Relaxed structures: CdHg3Zn2Te6

One point defect at a time was put into CdHg3Zn2Te6: Zn vacancy (site 2 of 2); Te vacancy (site 6 of 6); Hg vacancy (site 1 of 3). The perfect cell has 36 atoms. Its lattice was held, and the atoms relaxed.

CdHg3Zn2Te6 (P3m1), relaxed in PBEsol (Quantum ESPRESSO):
{"group": "P3m1", "cell": {"a": 4.492, "c": 22.259}, "sites": [["Cd", "1a", 0, 0, 0.5042], ["Hg", "1a", 0, 0, 0.8314], ["Hg", "1b", "1/3", "2/3", 0.0052], ["Hg", "1b", "1/3", "2/3", 0.332], ["Te", "1a", 0, 0, 0.2847], ["Te", "1a", 0, 0, 0.6307], ["Te", "1a", 0, 0, 0.9572], ["Te", "1b", "1/3", "2/3", 0.1315], ["Te", "1b", "1/3", "2/3", 0.4579], ["Te", "1b", "1/3", "2/3", 0.784], ["Zn", "1a", 0, 0, 0.166], ["Zn", "1b", "1/3", "2/3", 0.6652]]}

A neutral Zn vacancy (site 2 of 2) in CdHg3Zn2Te6 (P3m1), 36-atom cell, relaxed in PBEsol (Quantum ESPRESSO):
{"group": "P31m", "cell": {"a": 7.781, "c": 22.259}, "sites": [["Cd", "3c", 0, 0.3372, 0.5108], ["Hg", "1a", 0, 0, 0.0056], ["Hg", "1a", 0, 0, 0.3372], ["Hg", "2b", "1/3", "2/3", 0.0021], ["Hg", "2b", "1/3", "2/3", 0.3342], ["Hg", "3c", 0, 0.3111, 0.8267], ["Te", "1a", 0, 0, 0.1319], ["Te", "1a", 0, 0, 0.4621], ["Te", "1a", 0, 0, 0.7648], ["Te", "2b", "1/3", "2/3", 0.1298], ["Te", "2b", "1/3", "2/3", 0.4595], ["Te", "2b", "1/3", "2/3", 0.785], ["Te", "3c", 0, 0.3303, 0.9543], ["Te", "3c", 0, 0.3319, 0.2854], ["Te", "3c", 0, 0.3365, 0.635], ["Zn", "2b", "1/3", "2/3", 0.6636], ["Zn", "3c", 0, 0.3344, 0.1659]]}

A neutral Te vacancy (site 6 of 6) in CdHg3Zn2Te6 (P3m1), 36-atom cell, relaxed in PBEsol (Quantum ESPRESSO) (doubtful):
35
Lattice="0 7.7812 0 -6.7387 -3.8906 0 0 0 22.2589" pbc="T T T"
Hg -2.744 1.471 0.253
Hg -4.022 5.361 0.253
Te -0.013 5.019 2.671
Te -2.265 1.151 2.995
Te -4.5 5.042 2.995
Zn -0.013 7.476 3.638
Zn -4.621 -0.079 3.699
Zn -2.144 3.811 3.699
Te -0.013 7.658 6.308
Te -4.521 -0.111 6.361
Te -2.244 3.779 6.361
Hg -2.254 1.174 7.379
Hg -4.511 5.064 7.379
Hg -0.013 5.094 7.423
Te -2.252 1.184 10.214
Te -4.513 5.074 10.214
Te -0.013 5.088 10.246
Cd -4.498 -0.112 11.245
Cd -2.267 3.779 11.245
Cd -0.013 7.681 11.285
Te -4.51 -0.098 14.084
Te -2.256 3.793 14.084
Te -0.013 7.689 14.128
Zn -2.284 1.207 14.87
Zn -4.482 5.097 14.87
Zn -0.013 5.084 14.907
Te -2.33 1.265 17.544
Te -4.436 5.155 17.544
Te -0.013 4.952 17.559
Hg -0.013 7.639 18.076
Hg -4.426 -0.092 18.816
Hg -2.339 3.799 18.816
Hg -0.013 0.546 21.054
Te -4.897 0.035 21.517
Te -1.869 3.926 21.517

A neutral Hg vacancy (site 1 of 3) in CdHg3Zn2Te6 (P3m1), 36-atom cell, spin-polarized, relaxed in PBEsol (Quantum ESPRESSO):
{"group": "P31m", "cell": {"a": 7.781, "c": 22.259}, "sites": [["Cd", "3c", 0, 0.3349, 0.5053], ["Hg", "1a", 0, 0, 0.3315], ["Hg", "2b", "1/3", "2/3", 0.3294], ["Hg", "2b", "1/3", "2/3", 0.9956], ["Hg", "3c", 0, 0.3311, 0.8406], ["Te", "1a", 0, 0, 0.1192], ["Te", "1a", 0, 0, 0.4582], ["Te", "1a", 0, 0, 0.7854], ["Te", "2b", "1/3", "2/3", 0.1271], ["Te", "2b", "1/3", "2/3", 0.4566], ["Te", "2b", "1/3", "2/3", 0.7891], ["Te", "3c", 0, 0.2912, 0.9635], ["Te", "3c", 0, 0.3318, 0.2815], ["Te", "3c", 0, 0.3346, 0.6323], ["Zn", "1a", 0, 0, 0.6672], ["Zn", "2b", "1/3", "2/3", 0.6699], ["Zn", "3c", 0, 0.3228, 0.1595]]}
